Relaxed structures: Pb2ZrSnO6

In Pb2ZrSnO6, every Sn atom was replaced by Nb, Ru or Hf. Each began in the structure of Pb2ZrSnO6, and the atoms and the lattice relaxed within its symmetry.

Pb2ZrSnO6 (R3m), unstable to distortion according to a learned potential, relaxed in r2SCAN (VASP):
{"group": "R3m", "cell": {"a": 5.824, "c": 14.488}, "sites": [["O", "9b", 0.0141, 0.5071, 0.7547], ["O", "9b", 0.0175, 0.5088, 0.2526], ["Pb", "3a", 0, 0, 0.2136], ["Pb", "3a", 0, 0, 0.7159], ["Sn", "3a", 0, 0, 0.4917], ["Zr", "3a", 0, 0, 0.9891]]}

Pb2ZrRuO6 (R3m), spin-polarized, unstable to distortion according to a learned potential, relaxed in PBEsol (VASP):
{"group": "R3m", "cell": {"a": 5.692, "c": 14.086}, "sites": [["O", "9b", 0.0023, 0.5011, 0.249], ["O", "9b", 0.1738, 0.3475, 0.0876], ["Pb", "3a", 0, 0, 0.2716], ["Pb", "3a", 0, 0, 0.7742], ["Ru", "3a", 0, 0, 0.5048], ["Zr", "3a", 0, 0, 0.0075]]}

Pb2ZrRuO6 (R3m), held on the lattice of Pb2ZrSnO6, spin-polarized, relaxed in PBEsol (VASP):
{"group": "R3m", "cell": {"a": 5.819, "c": 14.476}, "sites": [["O", "9b", 0.1667, 0.3335, 0.5792], ["O", "9b", 0.1745, 0.3489, 0.0847], ["Pb", "3a", 0, 0, 0.2807], ["Pb", "3a", 0, 0, 0.7838], ["Ru", "3a", 0, 0, 0.5034], ["Zr", "3a", 0, 0, 0.0082]]}
